Relaxed structures: Zn4S3Te

A uniaxial stress strained Zn4S3Te along [0001]. Positive strain is tensile. Indices refer to the conventional cell of the ordered crystal (R3m). On the cubic axes of the simpler crystal in which S and Te aren't told apart, [0001] is of the type <111>. The atoms and the rest of the lattice relaxed, so that the only stress is the imposed one.

Zn4S3Te (R3m), relaxed in vdW-DF3-opt2 (Quantum ESPRESSO):
{"group": "R3m", "cell": {"a": 3.938, "c": 38.613}, "sites": [["S", "3a", 0, 0, 0.0601], ["S", "3a", 0, 0, 0.5513], ["S", "3a", 0, 0, 0.8057], ["Te", "3a", 0, 0, 0.3045], ["Zn", "3a", 0, 0, 0.0002], ["Zn", "3a", 0, 0, 0.2366], ["Zn", "3a", 0, 0, 0.4907], ["Zn", "3a", 0, 0, 0.7451]]}

Zn4S3Te (R3m), relaxed in LDA (VASP):
{"group": "R3m", "cell": {"a": 3.877, "c": 38.072}, "sites": [["S", "3a", 0, 0, 0.1943], ["S", "3a", 0, 0, 0.4488], ["S", "3a", 0, 0, 0.9397], ["Te", "3a", 0, 0, 0.6957], ["Zn", "3a", 0, 0, 0.2549], ["Zn", "3a", 0, 0, 0.5093], ["Zn", "3a", 0, 0, 0.7637], ["Zn", "3a", 0, 0, 0.9995]]}

Zn4S3Te (R3m), relaxed in PBE0 (our DFT code):
{"group": "R3m", "cell": {"a": 3.96, "c": 38.883}, "sites": [["S", "3a", 0, 0, 0.1944], ["S", "3a", 0, 0, 0.4488], ["S", "3a", 0, 0, 0.9399], ["Te", "3a", 0, 0, 0.6955], ["Zn", "3a", 0, 0, 0.2548], ["Zn", "3a", 0, 0, 0.5092], ["Zn", "3a", 0, 0, 0.7636], ["Zn", "3a", 0, 0, 0.9997]]}

Zn4S3Te (R3m), -1.5% uniaxial strain along [0001], relaxed in HSE06 (our DFT code):
{"group": "R3m", "cell": {"a": 3.979, "c": 38.335}, "sites": [["S", "3a", 0, 0, 0.0605], ["S", "3a", 0, 0, 0.5515], ["S", "3a", 0, 0, 0.8059], ["Te", "3a", 0, 0, 0.3047], ["Zn", "3a", 0, 0, 0.0001], ["Zn", "3a", 0, 0, 0.2361], ["Zn", "3a", 0, 0, 0.4905], ["Zn", "3a", 0, 0, 0.7449]]}

Zn4S3Te (R3m), -1.5% uniaxial strain along [0001], relaxed in PBEsol (our DFT code):
{"group": "R3m", "cell": {"a": 3.929, "c": 37.855}, "sites": [["S", "3a", 0, 0, 0.194], ["S", "3a", 0, 0, 0.4485], ["S", "3a", 0, 0, 0.9394], ["Te", "3a", 0, 0, 0.6955], ["Zn", "3a", 0, 0, 0.2551], ["Zn", "3a", 0, 0, 0.5096], ["Zn", "3a", 0, 0, 0.7641], ["Zn", "3a", 0, 0, 0.9997]]}

Zn4S3Te (R3m), -1.5% uniaxial strain along [0001], relaxed in r2SCAN (our DFT code):
{"group": "R3m", "cell": {"a": 3.957, "c": 38.076}, "sites": [["S", "3a", 0, 0, 0.0605], ["S", "3a", 0, 0, 0.5515], ["S", "3a", 0, 0, 0.806], ["Te", "3a", 0, 0, 0.3047], ["Zn", "3a", 0, 0, 0.0002], ["Zn", "3a", 0, 0, 0.236], ["Zn", "3a", 0, 0, 0.4904], ["Zn", "3a", 0, 0, 0.7449]]}

Zn4S3Te (R3m), -1.5% uniaxial strain along [0001], relaxed in vdW-DF3-opt2 (Quantum ESPRESSO):
{"group": "R3m", "cell": {"a": 3.953, "c": 38.037}, "sites": [["S", "3a", 0, 0, 0.194], ["S", "3a", 0, 0, 0.4484], ["S", "3a", 0, 0, 0.9396], ["Te", "3a", 0, 0, 0.6953], ["Zn", "3a", 0, 0, 0.2552], ["Zn", "3a", 0, 0, 0.5096], ["Zn", "3a", 0, 0, 0.7638], ["Zn", "3a", 0, 0, 0]]}

Zn4S3Te (R3m), -1.5% uniaxial strain along [0001], relaxed in LDA (VASP):
{"group": "R3m", "cell": {"a": 3.892, "c": 37.501}, "sites": [["S", "3a", 0, 0, 0.194], ["S", "3a", 0, 0, 0.4485], ["S", "3a", 0, 0, 0.9393], ["Te", "3a", 0, 0, 0.6955], ["Zn", "3a", 0, 0, 0.2551], ["Zn", "3a", 0, 0, 0.5097], ["Zn", "3a", 0, 0, 0.7641], ["Zn", "3a", 0, 0, 0.9997]]}

Zn4S3Te (R3m), -3% uniaxial strain along [0001], relaxed in HSE06 (our DFT code):
{"group": "R3m", "cell": {"a": 3.994, "c": 37.751}, "sites": [["S", "3a", 0, 0, 0.0608], ["S", "3a", 0, 0, 0.5518], ["S", "3a", 0, 0, 0.8063], ["Te", "3a", 0, 0, 0.3049], ["Zn", "3a", 0, 0, 0.2357], ["Zn", "3a", 0, 0, 0.4902], ["Zn", "3a", 0, 0, 0.7446], ["Zn", "3a", 0, 0, 0.9998]]}

Zn4S3Te (R3m), -3% uniaxial strain along [0001], relaxed in PBEsol (our DFT code):
{"group": "R3m", "cell": {"a": 3.945, "c": 37.278}, "sites": [["S", "3a", 0, 0, 0.061], ["S", "3a", 0, 0, 0.5518], ["S", "3a", 0, 0, 0.8063], ["Te", "3a", 0, 0, 0.3048], ["Zn", "3a", 0, 0, 0], ["Zn", "3a", 0, 0, 0.2355], ["Zn", "3a", 0, 0, 0.49], ["Zn", "3a", 0, 0, 0.7446]]}

Zn4S3Te (R3m), -3% uniaxial strain along [0001], relaxed in r2SCAN (our DFT code):
{"group": "R3m", "cell": {"a": 3.972, "c": 37.496}, "sites": [["S", "3a", 0, 0, 0.0609], ["S", "3a", 0, 0, 0.5518], ["S", "3a", 0, 0, 0.8063], ["Te", "3a", 0, 0, 0.3049], ["Zn", "3a", 0, 0, 0.2356], ["Zn", "3a", 0, 0, 0.4901], ["Zn", "3a", 0, 0, 0.7446], ["Zn", "3a", 0, 0, 0.9999]]}

Zn4S3Te (R3m), -3% uniaxial strain along [0001], relaxed in vdW-DF3-opt2 (Quantum ESPRESSO):
{"group": "R3m", "cell": {"a": 3.968, "c": 37.458}, "sites": [["S", "3a", 0, 0, 0.0609], ["S", "3a", 0, 0, 0.5518], ["S", "3a", 0, 0, 0.8063], ["Te", "3a", 0, 0, 0.3049], ["Zn", "3a", 0, 0, 0.2358], ["Zn", "3a", 0, 0, 0.4901], ["Zn", "3a", 0, 0, 0.7445], ["Zn", "3a", 0, 0, 0.9998]]}

Zn4S3Te (R3m), -3% uniaxial strain along [0001], relaxed in LDA (VASP):
{"group": "R3m", "cell": {"a": 3.908, "c": 36.93}, "sites": [["S", "3a", 0, 0, 0.1936], ["S", "3a", 0, 0, 0.4482], ["S", "3a", 0, 0, 0.9389], ["Te", "3a", 0, 0, 0.6953], ["Zn", "3a", 0, 0, 0.2554], ["Zn", "3a", 0, 0, 0.51], ["Zn", "3a", 0, 0, 0.7645], ["Zn", "3a", 0, 0, 0.9999]]}

Zn4S3Te (R3m), -4.5% uniaxial strain along [0001], relaxed in HSE06 (our DFT code):
{"group": "R3m", "cell": {"a": 4.01, "c": 37.168}, "sites": [["S", "3a", 0, 0, 0.1934], ["S", "3a", 0, 0, 0.4479], ["S", "3a", 0, 0, 0.9387], ["Te", "3a", 0, 0, 0.6949], ["Zn", "3a", 0, 0, 0.0004], ["Zn", "3a", 0, 0, 0.2557], ["Zn", "3a", 0, 0, 0.5102], ["Zn", "3a", 0, 0, 0.7647]]}

Zn4S3Te (R3m), -4.5% uniaxial strain along [0001], relaxed in PBEsol (our DFT code):
{"group": "R3m", "cell": {"a": 3.961, "c": 36.702}, "sites": [["S", "3a", 0, 0, 0.0615], ["S", "3a", 0, 0, 0.5521], ["S", "3a", 0, 0, 0.8067], ["Te", "3a", 0, 0, 0.305], ["Zn", "3a", 0, 0, 0.2351], ["Zn", "3a", 0, 0, 0.4897], ["Zn", "3a", 0, 0, 0.7442], ["Zn", "3a", 0, 0, 0.9998]]}

Zn4S3Te (R3m), -4.5% uniaxial strain along [0001], relaxed in r2SCAN (our DFT code):
{"group": "R3m", "cell": {"a": 3.988, "c": 36.917}, "sites": [["S", "3a", 0, 0, 0.0614], ["S", "3a", 0, 0, 0.5521], ["S", "3a", 0, 0, 0.8067], ["Te", "3a", 0, 0, 0.3052], ["Zn", "3a", 0, 0, 0.2352], ["Zn", "3a", 0, 0, 0.4897], ["Zn", "3a", 0, 0, 0.7443], ["Zn", "3a", 0, 0, 0.9997]]}

Zn4S3Te (R3m), -4.5% uniaxial strain along [0001], relaxed in vdW-DF3-opt2 (Quantum ESPRESSO):
{"group": "R3m", "cell": {"a": 3.985, "c": 36.878}, "sites": [["S", "3a", 0, 0, 0.1933], ["S", "3a", 0, 0, 0.4478], ["S", "3a", 0, 0, 0.9387], ["Te", "3a", 0, 0, 0.6948], ["Zn", "3a", 0, 0, 0.0005], ["Zn", "3a", 0, 0, 0.2558], ["Zn", "3a", 0, 0, 0.5103], ["Zn", "3a", 0, 0, 0.7646]]}

Zn4S3Te (R3m), -4.5% uniaxial strain along [0001], relaxed in LDA (VASP):
{"group": "R3m", "cell": {"a": 3.924, "c": 36.359}, "sites": [["S", "3a", 0, 0, 0.1932], ["S", "3a", 0, 0, 0.4479], ["S", "3a", 0, 0, 0.9384], ["Te", "3a", 0, 0, 0.695], ["Zn", "3a", 0, 0, 0.0002], ["Zn", "3a", 0, 0, 0.2558], ["Zn", "3a", 0, 0, 0.5104], ["Zn", "3a", 0, 0, 0.765]]}

Zn4S3Te (R3m), -4.5% uniaxial strain along [0001], relaxed in PBE0 (our DFT code):
{"group": "R3m", "cell": {"a": 4.006, "c": 37.134}, "sites": [["S", "3a", 0, 0, 0.0613], ["S", "3a", 0, 0, 0.5521], ["S", "3a", 0, 0, 0.8066], ["Te", "3a", 0, 0, 0.3051], ["Zn", "3a", 0, 0, 0.2353], ["Zn", "3a", 0, 0, 0.4898], ["Zn", "3a", 0, 0, 0.7443], ["Zn", "3a", 0, 0, 0.9996]]}

Zn4S3Te (R3m), -4.5% uniaxial strain along [0001], other dimensions held, relaxed in HSE06 (our DFT code):
{"group": "R3m", "cell": {"a": 3.965, "c": 37.168}, "sites": [["S", "3a", 0, 0, 0.0612], ["S", "3a", 0, 0, 0.552], ["S", "3a", 0, 0, 0.8065], ["Te", "3a", 0, 0, 0.3048], ["Zn", "3a", 0, 0, 0.2353], ["Zn", "3a", 0, 0, 0.4899], ["Zn", "3a", 0, 0, 0.7444], ["Zn", "3a", 0, 0, 0.9998]]}

Zn4S3Te (R3m), -4.5% uniaxial strain along [0001], other dimensions held, relaxed in PBEsol (our DFT code):
{"group": "R3m", "cell": {"a": 3.914, "c": 36.702}, "sites": [["S", "3a", 0, 0, 0.1934], ["S", "3a", 0, 0, 0.448], ["S", "3a", 0, 0, 0.9385], ["Te", "3a", 0, 0, 0.6953], ["Zn", "3a", 0, 0, 0.2556], ["Zn", "3a", 0, 0, 0.5103], ["Zn", "3a", 0, 0, 0.7649], ["Zn", "3a", 0, 0, 0.9999]]}

Zn4S3Te (R3m), -4.5% uniaxial strain along [0001], other dimensions held, relaxed in r2SCAN (our DFT code):
{"group": "R3m", "cell": {"a": 3.943, "c": 36.917}, "sites": [["S", "3a", 0, 0, 0.0613], ["S", "3a", 0, 0, 0.5519], ["S", "3a", 0, 0, 0.8066], ["Te", "3a", 0, 0, 0.3049], ["Zn", "3a", 0, 0, 0.2353], ["Zn", "3a", 0, 0, 0.4898], ["Zn", "3a", 0, 0, 0.7444], ["Zn", "3a", 0, 0, 0.9999]]}

Zn4S3Te (R3m), -4.5% uniaxial strain along [0001], other dimensions held, relaxed in vdW-DF3-opt2 (Quantum ESPRESSO):
{"group": "R3m", "cell": {"a": 3.938, "c": 36.878}, "sites": [["S", "3a", 0, 0, 0.0613], ["S", "3a", 0, 0, 0.552], ["S", "3a", 0, 0, 0.8066], ["Te", "3a", 0, 0, 0.3049], ["Zn", "3a", 0, 0, 0.2354], ["Zn", "3a", 0, 0, 0.4898], ["Zn", "3a", 0, 0, 0.7443], ["Zn", "3a", 0, 0, 0.9998]]}

Zn4S3Te (R3m), -4.5% uniaxial strain along [0001], other dimensions held, relaxed in LDA (VASP):
{"group": "R3m", "cell": {"a": 3.877, "c": 36.359}, "sites": [["S", "3a", 0, 0, 0.0615], ["S", "3a", 0, 0, 0.552], ["S", "3a", 0, 0, 0.8067], ["Te", "3a", 0, 0, 0.3047], ["Zn", "3a", 0, 0, 0.0001], ["Zn", "3a", 0, 0, 0.2351], ["Zn", "3a", 0, 0, 0.4897], ["Zn", "3a", 0, 0, 0.7444]]}
